Relaxed structures from a DFT study of SnO2 (P42/mnm) with Ge on 4.17% of the Sn sites (1.1×10²¹ cm⁻³); periodic array of neutral dopants, at the undoped r2SCAN lattice

They can include metastable forms, forms that only their symmetry keeps from distorting, and reference structures, such as a clean host or a free molecule. Many lattices were held, and may come from another functional.

A doped cell (1 Ge, 48 O and 23 Sn atoms), relaxed in r2SCAN on the undoped crystal's lattice:
72
Lattice="0 9.5187 0 -9.5187 0 0 4.7593 4.7593 9.6027" pbc="T T T"
Sn -4.759 0 0
Ge 0 0 0
O -8.14 1.38 0
O -3.329 1.471 0.001
O -6.239 3.279 -0.001
O -1.471 3.328 0
Sn -4.76 4.759 0
Sn 0 4.759 0
O -8.048 6.19 0.001
O -3.279 6.239 0
O -6.19 8.047 0
O -1.379 8.14 0
O -0.888 0.887 1.477
O -8.631 8.631 1.477
O -5.696 0.913 1.599
Sn -7.17 2.349 1.588
Sn -2.363 2.364 1.585
O -8.606 3.822 1.599
O -3.832 3.833 1.602
O -5.687 5.686 1.602
O -0.914 5.696 1.599
Sn -7.155 7.156 1.585
Sn -2.348 7.17 1.588
O -3.822 8.606 1.599
Sn 0 9.519 3.148
O -6.224 3.294 3.192
O -1.441 3.284 3.191
Sn -4.759 4.76 3.208
Sn 0 4.76 3.197
O -3.295 6.224 3.192
O 1.442 6.235 3.19
O -6.234 8.077 3.19
O -1.445 8.073 3.2
Sn -4.759 9.519 3.197
O -3.284 10.961 3.19
O 1.446 10.965 3.2
Sn -2.38 2.38 4.802
Sn 2.38 2.38 4.801
O -3.836 3.838 4.822
O 0.923 3.837 4.801
O -5.681 5.682 4.822
O -0.923 5.682 4.802
Sn -2.38 7.139 4.801
Sn 2.38 7.139 4.801
O -3.836 8.596 4.801
O 0.922 8.596 4.781
O -5.682 10.441 4.801
O -0.923 10.44 4.781
O -6.205 3.313 6.403
O -1.475 3.317 6.413
Sn 0 4.759 6.405
O -3.314 6.205 6.401
O 1.475 6.201 6.412
O -6.202 8.043 6.413
O -1.465 8.053 6.41
Sn -4.76 9.518 6.405
Sn 0 9.518 6.395
O -3.318 10.993 6.412
O 1.465 10.983 6.41
Sn -4.759 4.759 6.455
O -0.937 5.672 8.004
Sn -2.411 7.107 8.014
Sn 2.395 7.122 8.018
O -3.846 8.582 8.004
O 0.927 8.591 8
O -0.927 10.446 8.001
O 3.847 10.455 8.004
Sn -2.397 11.914 8.018
Sn 2.411 11.929 8.014
O 0.937 13.365 8.004
O 3.871 5.647 8.126
O -3.871 13.391 8.126
